Computed properties of Mg4La2PtPd (Amm2)

The starting structure is a calculated one from the Open Quantum Materials Database.

The geometry is from r2SCAN (our DFT code, 500 eV cutoff) under symmetry constraints. Single-point runs followed with the hybrid HSE06 (our DFT code). Values from PBEsol (our DFT code) and the machine-learned potential SevenNet-0 follow a separate relaxation.

Computing times, on virtual CPUs of a shared AMD EPYC server
Method | k-points | One run
r2SCAN (our DFT code) | 5×9×9 | 74 s on 2 CPUs
r2SCAN (VASP) | 5×9×9 | not given
PBEsol (our DFT code) | 5×9×9 | 91 s on 1 CPU
TM (VASP) | 5×9×9 | not given
r2SCAN+D3(BJ)+SOC (our DFT code) | 5×9×9 | 2.8 min on 2 CPUs
HSE06 (our DFT code) | 5×9×9 | 1.7 min on 12 CPUs
HISS (our DFT code) | 5×9×9 | 2 min on 12 CPUs
SevenNet-0 | n/a | under 1 s on 1 CPU
One run is the wall time to compute the 8-atom cell from scratch, at fixed geometry with those k-points, plus any analysis of its bands, orbitals and charges, which differs between methods.

HSE06 tends to make a metal's bands too wide and its moments too large, so a GGA is often nearer to measurement. The density of states is a broadened average over interpolated bands, and can be 20% or more from the value at the Fermi level itself.

Orthorhombic, Amm2 (No. 38), with a = 8.324 Å, b = 4.337 Å, c = 10.468 Å
Mg 4c (0.196, 0, 0.2845), 4c (0.307, 0, 0.5959)
Pd 2a (0, 0, 0.7171)
La 2a (0, 0, 0.9987), 2b (1/2, 0, 0.8792)
Pt 2b (1/2, 0, 0.1647)

At 0 K, PBEsol finds no imaginary vibration at the zone centre.

Property | r2SCAN | HSE06 | PBEsol | SevenNet-0
Formation energy (eV/atom) | −0.649 | n/a | −0.592 | −0.615
Volume per atom (Å³) | 23.62 | n/a | 22.93 | 23.91
Bulk modulus (GPa) | n/a | n/a | 62 | 57
Density of states at E_F (states/eV per atom) | 0.51 | 0.44 | 0.56 | n/a
Shear modulus (GPa) | n/a | n/a | 29 | 15
Debye temperature from elasticity (K) | n/a | n/a | 254 | 183
Highest phonon at Γ (cm⁻¹) | n/a | n/a | 251 | 217

It has no band gap in r2SCAN. It has none in HSE06 or HISS either.